Relaxed structures: TaNbC2

In TaNbC2, one Ta atom in 9 (site 1 of 2) was replaced by V, Ru or Pb. All runs used one cell of 36 atoms, in which the atoms and the lattice relaxed.

V substituting for Ta (site 1 of 2) in TaNbC2 (P-6m2), 1 in 9, relaxed in PBE:
{"group": "P31m", "cell": {"a": 6.422, "c": 13.193}, "sites": [["C", "1a", 0, 0, 0.0147], ["C", "1a", 0, 0, 0.3532], ["C", "1a", 0, 0, 0.6892], ["C", "2b", "1/3", "2/3", 0.0177], ["C", "2b", "1/3", "2/3", 0.3532], ["C", "2b", "1/3", "2/3", 0.6865], ["C", "3c", 0, 0.3255, 0.8519], ["C", "3c", 0, 0.333, 0.1851], ["C", "3c", 0, 0.333, 0.5206], ["Nb", "1a", 0, 0, 0.1857], ["Nb", "2b", "1/3", "2/3", 0.185], ["Nb", "3c", 0, 0.3305, 0.0173], ["Nb", "3c", 0, 0.3337, 0.3525], ["Ta", "1a", 0, 0, 0.5194], ["Ta", "2b", "1/3", "2/3", 0.5201], ["Ta", "2b", "1/3", "2/3", 0.8525], ["Ta", "3c", 0, 0.3306, 0.6877], ["V", "1a", 0, 0, 0.8524]]}

Ru substituting for Ta (site 1 of 2) in TaNbC2 (P-6m2), 1 in 9, relaxed in PBE:
{"group": "P31m", "cell": {"a": 6.424, "c": 13.229}, "sites": [["C", "1a", 0, 0, 0.3142], ["C", "1a", 0, 0, 0.6466], ["C", "1a", 0, 0, 0.9819], ["C", "2b", "1/3", "2/3", 0.3135], ["C", "2b", "1/3", "2/3", 0.6467], ["C", "2b", "1/3", "2/3", 0.9822], ["C", "3c", 0, 0.6631, 0.148], ["C", "3c", 0, 0.667, 0.479], ["C", "3c", 0, 0.6671, 0.8153], ["Nb", "1a", 0, 0, 0.81], ["Nb", "2b", "1/3", "2/3", 0.8158], ["Nb", "3c", 0, 0.6647, 0.6476], ["Nb", "3c", 0, 0.6714, 0.9829], ["Ru", "1a", 0, 0, 0.1475], ["Ta", "1a", 0, 0, 0.4846], ["Ta", "2b", "1/3", "2/3", 0.1475], ["Ta", "2b", "1/3", "2/3", 0.4792], ["Ta", "3c", 0, 0.6711, 0.3121]]}

Pb substituting for Ta (site 1 of 2) in TaNbC2 (P-6m2), 1 in 9, relaxed in PBE:
{"group": "P31m", "cell": {"a": 6.473, "c": 13.427}, "sites": [["C", "1a", 0, 0, 0.0307], ["C", "1a", 0, 0, 0.3532], ["C", "1a", 0, 0, 0.6756], ["C", "2b", "1/3", "2/3", 0.0197], ["C", "2b", "1/3", "2/3", 0.3532], ["C", "2b", "1/3", "2/3", 0.6841], ["C", "3c", 0, 0.3329, 0.5174], ["C", "3c", 0, 0.333, 0.1883], ["C", "3c", 0, 0.3624, 0.8507], ["Nb", "1a", 0, 0, 0.1922], ["Nb", "2b", "1/3", "2/3", 0.1864], ["Nb", "3c", 0, 0.3356, 0.3526], ["Nb", "3c", 0, 0.3369, 0.0256], ["Pb", "1a", 0, 0, 0.8545], ["Ta", "1a", 0, 0, 0.513], ["Ta", "2b", "1/3", "2/3", 0.5185], ["Ta", "2b", "1/3", "2/3", 0.852], ["Ta", "3c", 0, 0.3364, 0.6797]]}
